Bi4MnO8 (P63mc)

The starting structure is that of ScMo3ZnO8 (P63mc), with Zn replaced by Mn, Mo replaced by Bi, and Sc replaced by Bi.

VASP relaxed the atoms and the lattice in PBE+U, with PBE PAW potentials (O, Mn_pv, Bi), a 520 eV cutoff, Gaussian smearing of 0.05 eV, U = 3.9 eV on Mn d and 4×4×2 k-points along the computed cell's own vectors. r2SCAN was run once at that geometry, with no U, from the same starting spins. The spins are collinear and spin–orbit coupling is left out, so no moment has an orbital part. An atom's moment is the part within a sphere round it, so the atoms' moments needn't add up to the cell's. In a test, such moments on V to Ni lay typically 0.2 to 0.4 μB from measured ordered moments. In a test, a search of spin orders like the one below ended with antiparallel spins for three in four known antiferromagnets, and with parallel ones for seven in eight ferromagnets.

Computing times, on virtual CPUs of a shared Intel Xeon server
Method | k-points | Work | Runs | Total CPU time
PBE+U (VASP) | 4×4×2 | 1 cell of 26 atoms, relaxed | 4 | 2 h
r2SCAN (VASP) | 4×4×2 | 1 cell of 26 atoms, fixed geometry | 1 | 60 min
A total includes any relaxation, mostly from another method's geometry, and further runs for band edges, spin states, other properties or references, whose cells and meshes can differ.

A machine-learned potential finds that the relaxed structure, once disturbed, distorts and gains about 22 meV per atom or more. In a metal, r2SCAN tends to overstate moments. The PBE+U formation energy is against the pure elements, each relaxed by the same method but with no U on Mn. It includes the fitted corrections of Wang et al. (2021) that the Materials Project uses: −0.687 eV for each O and −1.668 eV for each Mn. In a test on known compounds, such values lay typically 0.05 eV per atom from measured enthalpies, and over 0.18 in one case of ten. It doesn't show whether the crystal is stable against other compounds.

Net spin moment of the 26-atom cell: PBE+U gives 6.78 μB, r2SCAN gives 6.00 μB
Formation energy: PBE+U gives −1.525 eV/atom
Volume: PBE+U gives 16.98 Å³ per atom

In PBE+U the state given has parallel spins, and no gap or one of under 0.1 eV. Its spins started with sizes of 5 μB on Mn. The crystal was first relaxed from a start with parallel spins, and one other pattern of signs was then tried at that geometry. The first state is the one given. The other had antiparallel spins that cancel, and lay 67 meV per atom of Mn above it. An order that wasn't tried may lie lower. The relaxation kept the symmetry of the atoms and their starting spins. Any distortions of under 0.02 Å were then averaged out. r2SCAN reached another spin state than PBE+U did.

The crystal is hexagonal, P63mc (No. 186), with a = 6.891 Å, c = 10.732 Å. These and the sites are of the conventional cell, and the computed one has 26 atoms.

Element | Site | Position | Spin moment in PBE+U (μB) | Spin moment in r2SCAN (μB)
O | 6c | 0.3391, 0.1695, 0.1485 | −0.12 | −0.15
O | 6c | 0.0152, 0.5076, 0.3809 | −0.13 | −0.15
O | 2a | 0, 0, 0.3445 | −0.13 | −0.15
O | 2b | 1/3, 2/3, 0.1126 | −0.18 | −0.21
Mn | 2b | 2/3, 1/3, 0.4215 | 4.49 | 4.27
Bi | 2b | 2/3, 1/3, 0.0372 | 0.00 | 0.01
Bi | 6c | 0.1666, 0.3332, 0.2464 | −0.04 | −0.03